Relaxed structures: Pd

Hydrostatic pressure was applied to Pd. The atoms and the lattice relaxed at each pressure.

Pd (Fm-3m), at 2.5 GPa, relaxed in PBEsol (VASP):
{"group": "Fm-3m", "cell": {"a": 3.857}, "sites": [["Pd", "4a", 0, 0, 0]]}

Pd (Fm-3m), at 2.5 GPa, relaxed in r2SCAN (VASP):
{"group": "Fm-3m", "cell": {"a": 3.894}, "sites": [["Pd", "4a", 0, 0, 0]]}

Pd (Fm-3m), at 5 GPa, relaxed in PBEsol (VASP):
{"group": "Fm-3m", "cell": {"a": 3.843}, "sites": [["Pd", "4a", 0, 0, 0]]}

Pd (Fm-3m), at 5 GPa, relaxed in r2SCAN (VASP):
{"group": "Fm-3m", "cell": {"a": 3.879}, "sites": [["Pd", "4a", 0, 0, 0]]}

Pd (Fm-3m), at 7.5 GPa, relaxed in PBEsol (VASP):
{"group": "Fm-3m", "cell": {"a": 3.83}, "sites": [["Pd", "4a", 0, 0, 0]]}

Pd (Fm-3m), at 7.5 GPa, relaxed in r2SCAN (VASP):
{"group": "Fm-3m", "cell": {"a": 3.864}, "sites": [["Pd", "4a", 0, 0, 0]]}

Pd (Fm-3m), at 7.5 GPa, relaxed in AM05 (SIESTA):
{"group": "Fm-3m", "cell": {"a": 3.816}, "sites": [["Pd", "4a", 0, 0, 0]]}
